Relaxed structures: Ti2CO

In Ti2CO, one C atom in 8 was replaced by N, Si or P. All runs used one cell of 32 atoms, in which the atoms and the lattice relaxed.

Ti2CO (I41/amd), relaxed in PBEsol:
{"group": "I4_1/amd", "origin": 2, "cell": {"a": 4.243, "c": 8.65}, "sites": [["C", "4b", 0, 0.25, 0.375], ["O", "4a", 0, 0.25, 0.875], ["Ti", "8e", 0, 0.25, 0.1375]]}

Ti2CO (I41/amd), relaxed in HSE06:
{"group": "I4_1/amd", "origin": 2, "cell": {"a": 4.246, "c": 8.718}, "sites": [["C", "4b", 0, 0.25, 0.375], ["O", "4a", 0, 0.25, 0.875], ["Ti", "8e", 0, 0.25, 0.1408]]}

N substituting for C in Ti2CO (I41/amd), 1 in 8, relaxed in r2SCAN:
{"group": "I-42m", "cell": {"a": 6.04, "c": 17.424}, "sites": [["C", "2b", 0, 0, 0.5], ["C", "4d", 0, 0.5, 0.25], ["C", "8i", 0.25, 0.25, 0.8749], ["N", "2a", 0, 0, 0], ["O", "4c", 0, 0.5, 0], ["O", "4e", 0, 0, 0.2489], ["O", "8i", 0.2494, 0.2494, 0.1241], ["Ti", "4e", 0, 0, 0.1169], ["Ti", "4e", 0, 0, 0.382], ["Ti", "8h", 0, 0.5, 0.1321], ["Ti", "8i", 0.2464, 0.2464, 0.4924], ["Ti", "8i", 0.2486, 0.2486, 0.7571]]}

N substituting for C in Ti2CO (I41/amd), 1 in 8, relaxed in PBEsol:
{"group": "I-42m", "cell": {"a": 5.995, "c": 17.276}, "sites": [["C", "2b", 0, 0, 0.5], ["C", "4d", 0, 0.5, 0.25], ["C", "8i", 0.25, 0.25, 0.8749], ["N", "2a", 0, 0, 0], ["O", "4c", 0, 0.5, 0], ["O", "4e", 0, 0, 0.2489], ["O", "8i", 0.2496, 0.2496, 0.1244], ["Ti", "4e", 0, 0, 0.1176], ["Ti", "4e", 0, 0, 0.3812], ["Ti", "8h", 0, 0.5, 0.1313], ["Ti", "8i", 0.2478, 0.2478, 0.4933], ["Ti", "8i", 0.2489, 0.2489, 0.7562]]}

N substituting for C in Ti2CO (I41/amd), 1 in 8, relaxed in HSE06:
{"group": "I-42m", "cell": {"a": 6.0, "c": 17.408}, "sites": [["C", "2b", 0, 0, 0.5], ["C", "4d", 0, 0.5, 0.25], ["C", "8i", 0.2498, 0.2498, 0.3749], ["N", "2a", 0, 0, 0], ["O", "4c", 0, 0.5, 0], ["O", "4e", 0, 0, 0.2488], ["O", "8i", 0.2491, 0.2491, 0.1241], ["Ti", "4e", 0, 0, 0.1161], ["Ti", "4e", 0, 0, 0.3829], ["Ti", "8h", 0, 0.5, 0.1327], ["Ti", "8i", 0.2451, 0.2451, 0.4916], ["Ti", "8i", 0.2481, 0.2481, 0.758]]}

Si substituting for C in Ti2CO (I41/amd), 1 in 8, relaxed in r2SCAN:
{"group": "I-42m", "cell": {"a": 6.118, "c": 17.786}, "sites": [["C", "2b", 0, 0, 0.5], ["C", "4d", 0, 0.5, 0.25], ["C", "8i", 0.2481, 0.2481, 0.3734], ["O", "4c", 0, 0.5, 0], ["O", "4e", 0, 0, 0.2522], ["O", "8i", 0.2477, 0.2477, 0.6314], ["Si", "2a", 0, 0, 0], ["Ti", "4e", 0, 0, 0.1306], ["Ti", "4e", 0, 0, 0.3784], ["Ti", "8h", 0, 0.5, 0.1343], ["Ti", "8i", 0.233, 0.233, 0.4886], ["Ti", "8i", 0.2493, 0.2493, 0.7569]]}

Si substituting for C in Ti2CO (I41/amd), 1 in 8, relaxed in PBEsol:
{"group": "I-42m", "cell": {"a": 6.078, "c": 17.572}, "sites": [["C", "2b", 0, 0, 0.5], ["C", "4d", 0, 0.5, 0.25], ["C", "8i", 0.2484, 0.2484, 0.3738], ["O", "4c", 0, 0.5, 0], ["O", "4e", 0, 0, 0.253], ["O", "8i", 0.2478, 0.2478, 0.6297], ["Si", "2a", 0, 0, 0], ["Ti", "4e", 0, 0, 0.1317], ["Ti", "4e", 0, 0, 0.3781], ["Ti", "8h", 0, 0.5, 0.133], ["Ti", "8i", 0.2328, 0.2328, 0.4904], ["Ti", "8i", 0.2499, 0.2499, 0.2561]]}

Si substituting for C in Ti2CO (I41/amd), 1 in 8, relaxed in HSE06:
{"group": "I-42m", "cell": {"a": 6.078, "c": 17.81}, "sites": [["C", "2b", 0, 0, 0.5], ["C", "4d", 0, 0.5, 0.25], ["C", "8i", 0.248, 0.248, 0.3733], ["O", "4c", 0, 0.5, 0], ["O", "4e", 0, 0, 0.2516], ["O", "8i", 0.2482, 0.2482, 0.6328], ["Si", "2a", 0, 0, 0], ["Ti", "4e", 0, 0, 0.1304], ["Ti", "4e", 0, 0, 0.3787], ["Ti", "8h", 0, 0.5, 0.1353], ["Ti", "8i", 0.2322, 0.2322, 0.487], ["Ti", "8i", 0.2483, 0.2483, 0.7578]]}

P substituting for C in Ti2CO (I41/amd), 1 in 8, relaxed in r2SCAN:
{"group": "I-42m", "cell": {"a": 6.111, "c": 17.759}, "sites": [["C", "2b", 0, 0, 0.5], ["C", "4d", 0, 0.5, 0.25], ["C", "8i", 0.2479, 0.2479, 0.3732], ["O", "4c", 0, 0.5, 0], ["O", "4e", 0, 0, 0.2515], ["O", "8i", 0.2484, 0.2484, 0.6306], ["P", "2a", 0, 0, 0], ["Ti", "4e", 0, 0, 0.1299], ["Ti", "4e", 0, 0, 0.3787], ["Ti", "8h", 0, 0.5, 0.1343], ["Ti", "8i", 0.2331, 0.2331, 0.4881], ["Ti", "8i", 0.2479, 0.2479, 0.7568]]}

P substituting for C in Ti2CO (I41/amd), 1 in 8, relaxed in PBEsol:
{"group": "I-42m", "cell": {"a": 6.07, "c": 17.546}, "sites": [["C", "2b", 0, 0, 0.5], ["C", "4d", 0, 0.5, 0.25], ["C", "8i", 0.2482, 0.2482, 0.3735], ["O", "4c", 0, 0.5, 0], ["O", "4e", 0, 0, 0.2524], ["O", "8i", 0.2485, 0.2485, 0.6288], ["P", "2a", 0, 0, 0], ["Ti", "4e", 0, 0, 0.1307], ["Ti", "4e", 0, 0, 0.3783], ["Ti", "8h", 0, 0.5, 0.1331], ["Ti", "8i", 0.2333, 0.2333, 0.4899], ["Ti", "8i", 0.2488, 0.2488, 0.756]]}

P substituting for C in Ti2CO (I41/amd), 1 in 8, relaxed in HSE06:
{"group": "I-42m", "cell": {"a": 6.068, "c": 17.823}, "sites": [["C", "2b", 0, 0, 0.5], ["C", "4d", 0, 0.5, 0.25], ["C", "8i", 0.2478, 0.2478, 0.3729], ["O", "4c", 0, 0.5, 0], ["O", "4e", 0, 0, 0.2507], ["O", "8i", 0.249, 0.249, 0.6328], ["P", "2a", 0, 0, 0], ["Ti", "4e", 0, 0, 0.1298], ["Ti", "4e", 0, 0, 0.3793], ["Ti", "8h", 0, 0.5, 0.1355], ["Ti", "8i", 0.2325, 0.2325, 0.486], ["Ti", "8i", 0.2462, 0.2462, 0.7579]]}
